ScGe2TaO6 (Amm2)

This crystal was built from ScPb2TaO6 (Amm2; itself made from PbZrO3 by substitution) by replacing Pb by Ge.

r2SCAN: meta-GGA DFT (VASP), gave the structure
PBEsol: plane-wave DFT (VASP), relaxed for itself
MACE-MPA-0: machine-learned potential, relaxed for itself
TPSS: meta-GGA DFT (VASP), relaxed for itself

Computing times, on virtual CPUs of a shared server
Method | k-points | One run
r2SCAN (VASP) | 3×6×6 | 3.9 min on 1 CPU
PBEsol (VASP) | 3×6×6 | 91 s on 1 CPU
TPSS (VASP) | 3×6×6 | 3.8 min on 1 CPU
MACE-MPA-0 | n/a | under 1 s on 1 CPU
One run is the wall time to compute the 10-atom cell from scratch, at fixed geometry with those k-points, plus any analysis of its bands, orbitals and charges, which differs between methods.

Property | r2SCAN | PBEsol | MACE-MPA-0 | TPSS
Band gap (eV) | 3.33 | 2.84 | n/a | 3.02
Formation energy (eV/atom) | −2.466 | −2.351 | −2.414 | n/a
Volume per atom (Å³) | 13.44 | 13.23 | 13.88 | 13.38
Bulk modulus (GPa) | n/a | n/a | 93 | n/a
Harmonic-mean electron mass (m_e) | 0.568 | 0.547 | n/a | 0.536
Harmonic-mean hole mass (m_e) | 0.85 | 0.80 | n/a | 0.81

In r2SCAN the gap is indirect; the valence edge is mainly O p and Ge s.

At 0 K, MACE-MPA-0 finds no imaginary vibration in a supercell of 40 atoms.

The crystal is orthorhombic (Amm2). Its primitive cell in fractional coordinates:
a, b, c = 7.919, 4.12, 4.12 Å; α, β, γ = 90.34°, 90°, 90°
O 0 0.0591 0.5495
O 0 0.5495 0.0591
O 0.7536 0.5883 0.5883
O 0.5 0.0171 0.6019
O 0.5 0.6019 0.0171
O 0.2464 0.5883 0.5883
Sc 0.5 0.489 0.489
Ta 0 0.5065 0.5065
Ge 0.699 0.9071 0.9071
Ge 0.301 0.9071 0.9071

Sc has 6 O at 2.00 to 2.22 Å; Ta has 6 O at 1.85 to 2.28 Å; Ge has 3 O at 1.90 to 2.07 Å.